Relaxed structures: InAlGa2As4

In InAlGa2As4, every As atom was replaced by P or Sb. Each began in the structure of InAlGa2As4, and the atoms and the lattice relaxed within its symmetry.

InAlGa2As4 (Amm2), relaxed in HSE06 (our DFT code):
{"group": "Amm2", "cell": {"a": 4.092, "b": 8.184, "c": 11.597}, "sites": [["Al", "2a", 0, 0, 0.9997], ["As", "2b", 0.5, 0, 0.3654], ["As", "2b", 0.5, 0, 0.8752], ["As", "4d", 0, 0.2398, 0.1295], ["Ga", "4e", 0.5, 0.25, 0.7499], ["In", "2a", 0, 0, 0.501]]}

InAlGa2As4 (Amm2), relaxed in LDA (GPAW):
{"group": "Amm2", "cell": {"a": 4.052, "b": 8.094, "c": 11.467}, "sites": [["Al", "2a", 0, 0, 0.9994], ["As", "2b", 0.5, 0, 0.3659], ["As", "2b", 0.5, 0, 0.8753], ["As", "4d", 0, 0.2402, 0.1294], ["Ga", "4e", 0.5, 0.2494, 0.7498], ["In", "2a", 0, 0, 0.501]]}

InAlGa2As4 (Amm2), relaxed in r2SCAN+D4 (our DFT code):
{"group": "Amm2", "cell": {"a": 4.07, "b": 8.14, "c": 11.54}, "sites": [["Al", "2a", 0, 0, 0.9994], ["As", "2b", 0.5, 0, 0.365], ["As", "2b", 0.5, 0, 0.8749], ["As", "4d", 0, 0.2394, 0.1298], ["Ga", "4e", 0.5, 0.2499, 0.7498], ["In", "2a", 0, 0, 0.5012]]}

InAlGa2P4 (Amm2), relaxed in HSE06 (our DFT code):
{"group": "Amm2", "cell": {"a": 3.94, "b": 7.882, "c": 11.179}, "sites": [["Al", "2a", 0, 0, 0.9998], ["Ga", "4e", 0.5, 0.2499, 0.2498], ["In", "2a", 0, 0, 0.5009], ["P", "2b", 0.5, 0, 0.3647], ["P", "2b", 0.5, 0, 0.8752], ["P", "4d", 0, 0.2394, 0.1299]]}

InAlGa2P4 (Amm2), relaxed in LDA (GPAW):
{"group": "Amm2", "cell": {"a": 3.91, "b": 7.814, "c": 11.078}, "sites": [["Al", "2a", 0, 0, 0.9995], ["Ga", "4e", 0.5, 0.2496, 0.7498], ["In", "2a", 0, 0, 0.501], ["P", "2b", 0.5, 0, 0.3657], ["P", "2b", 0.5, 0, 0.8755], ["P", "4d", 0, 0.2398, 0.1293]]}

InAlGa2P4 (Amm2), relaxed in r2SCAN+D4 (our DFT code):
{"group": "Amm2", "cell": {"a": 3.922, "b": 7.846, "c": 11.136}, "sites": [["Al", "2a", 0, 0, 0.9997], ["Ga", "4e", 0.5, 0.25, 0.7498], ["In", "2a", 0, 0, 0.501], ["P", "2b", 0.5, 0, 0.3642], ["P", "2b", 0.5, 0, 0.8749], ["P", "4d", 0, 0.2391, 0.1302]]}

InAlGa2Sb4 (Amm2), relaxed in HSE06 (our DFT code):
{"group": "Amm2", "cell": {"a": 4.419, "b": 8.834, "c": 12.509}, "sites": [["Al", "2a", 0, 0, 0.9997], ["Ga", "4e", 0.5, 0.2497, 0.7499], ["In", "2a", 0, 0, 0.5008], ["Sb", "2b", 0.5, 0, 0.3666], ["Sb", "2b", 0.5, 0, 0.8746], ["Sb", "4d", 0, 0.2418, 0.1293]]}

InAlGa2Sb4 (Amm2), relaxed in LDA (GPAW):
{"group": "Amm2", "cell": {"a": 4.355, "b": 8.694, "c": 12.312}, "sites": [["Al", "2a", 0, 0, 0.9994], ["Ga", "4e", 0.5, 0.2494, 0.7499], ["In", "2a", 0, 0, 0.5008], ["Sb", "2b", 0.5, 0, 0.3667], ["Sb", "2b", 0.5, 0, 0.8742], ["Sb", "4d", 0, 0.2422, 0.1296]]}

InAlGa2Sb4 (Amm2), relaxed in r2SCAN+D4 (our DFT code):
{"group": "Amm2", "cell": {"a": 4.402, "b": 8.8, "c": 12.464}, "sites": [["Al", "2a", 0, 0, 0.9995], ["Ga", "4e", 0.5, 0.2496, 0.7499], ["In", "2a", 0, 0, 0.5009], ["Sb", "2b", 0.5, 0, 0.3662], ["Sb", "2b", 0.5, 0, 0.8744], ["Sb", "4d", 0, 0.2417, 0.1296]]}

InAlGa2P4 (Amm2), held on the lattice of InAlGa2As4, relaxed in HSE06 (our DFT code):
{"group": "Amm2", "cell": {"a": 4.092, "b": 8.183, "c": 11.597}, "sites": [["Al", "2a", 0, 0, 0.0005], ["Ga", "4e", 0.5, 0.2485, 0.2498], ["In", "2a", 0, 0, 0.5002], ["P", "2b", 0.5, 0, 0.3655], ["P", "2b", 0.5, 0, 0.8756], ["P", "4d", 0, 0.2401, 0.1293]]}

InAlGa2P4 (Amm2), held on the lattice of InAlGa2As4, relaxed in PBEsol (our DFT code):
{"group": "Amm2", "cell": {"a": 4.08, "b": 8.153, "c": 11.556}, "sites": [["Al", "2a", 0, 0, 0.0003], ["Ga", "4e", 0.5, 0.2488, 0.2498], ["In", "2a", 0, 0, 0.5003], ["P", "2b", 0.5, 0, 0.3652], ["P", "2b", 0.5, 0, 0.8752], ["P", "4d", 0, 0.2402, 0.1297]]}

InAlGa2P4 (Amm2), held on the lattice of InAlGa2As4, relaxed in r2SCAN (our DFT code):
{"group": "Amm2", "cell": {"a": 4.086, "b": 8.171, "c": 11.582}, "sites": [["Al", "2a", 0, 0, 0.0005], ["Ga", "4e", 0.5, 0.2484, 0.2498], ["In", "2a", 0, 0, 0.5003], ["P", "2b", 0.5, 0, 0.365], ["P", "2b", 0.5, 0, 0.8755], ["P", "4d", 0, 0.2399, 0.1296]]}

InAlGa2P4 (Amm2), held on the lattice of InAlGa2As4, relaxed in LDA (GPAW):
{"group": "Amm2", "cell": {"a": 4.052, "b": 8.095, "c": 11.467}, "sites": [["Al", "2a", 0, 0, 0.0002], ["Ga", "4e", 0.5, 0.2492, 0.2498], ["In", "2a", 0, 0, 0.5003], ["P", "2b", 0.5, 0, 0.3662], ["P", "2b", 0.5, 0, 0.8756], ["P", "4d", 0, 0.2406, 0.129]]}

InAlGa2P4 (Amm2), held on the lattice of InAlGa2As4, relaxed in r2SCAN+D4 (our DFT code):
{"group": "Amm2", "cell": {"a": 4.07, "b": 8.14, "c": 11.54}, "sites": [["Al", "2a", 0, 0, 0.0004], ["Ga", "4e", 0.5, 0.2486, 0.2498], ["In", "2a", 0, 0, 0.5004], ["P", "2b", 0.5, 0, 0.365], ["P", "2b", 0.5, 0, 0.8754], ["P", "4d", 0, 0.2398, 0.1296]]}
